Relaxed structures: Ti2WAl9

One point defect at a time was put into Ti2WAl9: Al vacancy (site 1 of 4); W-on-Al antisite (site 3 of 4); Al vacancy (site 4 of 4). The perfect cell has 24 atoms. Its lattice was held, and the atoms relaxed.

A neutral Al vacancy (site 1 of 4) in Ti2WAl9 (P4/mmm), 24-atom cell, relaxed in PBEsol (VASP):
{"group": "I4/mmm", "cell": {"a": 5.6, "c": 23.391}, "sites": [["Al", "2b", 0, 0, 0.5], ["Al", "4e", 0, 0, 0.1646], ["Al", "4e", 0, 0, 0.3376], ["Al", "8f", 0.25, 0.25, 0.25], ["Al", "16m", 0.2468, 0.2468, 0.0785], ["Ti", "8g", 0, 0.5, 0.1655], ["W", "4c", 0, 0.5, 0]]}

A neutral W-on-Al antisite (site 3 of 4) in Ti2WAl9 (P4/mmm), 24-atom cell, relaxed in PBEsol (VASP):
{"group": "I4mm", "cell": {"a": 5.6, "c": 23.391}, "sites": [["Al", "2a", 0, 0, 0.3352], ["Al", "2a", 0, 0, 0.5012], ["Al", "2a", 0, 0, 0.665], ["Al", "2a", 0, 0, 0.8339], ["Al", "2a", 0, 0, 0.9995], ["Al", "8c", 0.2448, 0.2448, 0.0829], ["Al", "8c", 0.2449, 0.2449, 0.2486], ["Al", "8c", 0.25, 0.25, 0.9188], ["Ti", "4b", 0, 0.5, 0.1665], ["Ti", "4b", 0, 0.5, 0.3344], ["W", "2a", 0, 0, 0.1649], ["W", "4b", 0, 0.5, 0.4988]]}

A neutral Al vacancy (site 4 of 4) in Ti2WAl9 (P4/mmm), 24-atom cell, relaxed in PBEsol (VASP):
{"group": "Fmmm", "cell": {"a": 7.919, "b": 7.919, "c": 23.391}, "sites": [["Al", "4a", 0, 0, 0], ["Al", "8d", 0.25, 0, 0.25], ["Al", "8e", 0.25, 0.25, 0], ["Al", "8i", 0, 0, 0.1685], ["Al", "8i", 0, 0, 0.332], ["Al", "16j", 0.25, 0.25, 0.1687], ["Al", "16n", 0.24, 0, 0.4174], ["Ti", "16m", 0, 0.2424, 0.0843], ["W", "8c", 0, 0.25, 0.25]]}
